TaNbP2 (C2)

The starting structure is that of NbP (I4_1md), with 1/2 of the Nb replaced by Ta in one ordered arrangement.

How was it computed?
Quantum ESPRESSO relaxed the cell in PBE, with PseudoDojo 0.4.1 norm-conserving PBE pseudopotentials, cutoffs of 80 Ry for the orbitals and 320 Ry for the density, and Gaussian smearing of 0.02 eV. A copy was also relaxed with the machine-learned potential PET-OMat-S.

Computing times, on virtual CPUs of a shared server
Method | k-points | One run
PBE (Quantum ESPRESSO) | 6×6×4 | 16 min on 8 CPUs
r2SCAN (GPAW) | 6×6×4 | not given
HSE06 (VASP) | 4×4×2 | not given
PET-OMat-S | n/a | under 1 s on 1 CPU
One run is the wall time to compute the 12-atom cell from scratch, at fixed geometry with those k-points, plus any analysis of its bands, orbitals and charges, which differs between methods.

The formation energy's elemental references include orthorhombic P.

Where are the atoms?
data_TaNbP2
_symmetry_space_group_name_H-M 'C2'
_symmetry_Int_Tables_number 5
_cell_length_a 4.724
_cell_length_b 11.432
_cell_length_c 7.467
_cell_angle_alpha 90
_cell_angle_beta 108.37
_cell_angle_gamma 90
loop_
_atom_site_label
_atom_site_fract_x
_atom_site_fract_y
_atom_site_fract_z
P1 0.3346 0.4162 0.1667
P2 0.1654 0.1658 0.3334
P3 0 0.4154 0.5
P4 0 0.6666 0
Nb1 0.1647 0.5831 0.333
Nb2 0 0.8328 0.5
Ta1 0.1649 0.3335 0.8336
Ta2 0 0.0838 0

Ta has 6 P at 2.54 to 2.55 Å; Nb has 6 P at 2.54 to 2.55 Å.

What does the calculation predict?
Formation energy (eV/atom): PBE gives −1.000, PET-OMat-S gives −0.954
Volume per atom (Å³): PBE gives 15.95, PET-OMat-S gives 16.04
Bulk modulus (GPa): PET-OMat-S gives 197

It has no band gap in PBE.

What is known of its stability?
At 0 K, PET-OMat-S finds no imaginary vibration in a supercell of 48 atoms.